Relaxed structures: InGaP2

In InGaP2, every P atom was replaced by As or Sb. Each began in the structure of InGaP2, and the atoms and the lattice relaxed within its symmetry.

InGaAs2 (P3m1), held on the lattice of InGaP2, relaxed in PBE (Quantum ESPRESSO):
{"group": "P3m1", "cell": {"a": 4.04, "c": 6.673}, "sites": [["As", "1a", 0, 0, 0.3569], ["As", "1b", "1/3", "2/3", 0.8889], ["Ga", "1a", 0, 0, 0.9979], ["In", "1b", "1/3", "2/3", 0.5043]]}
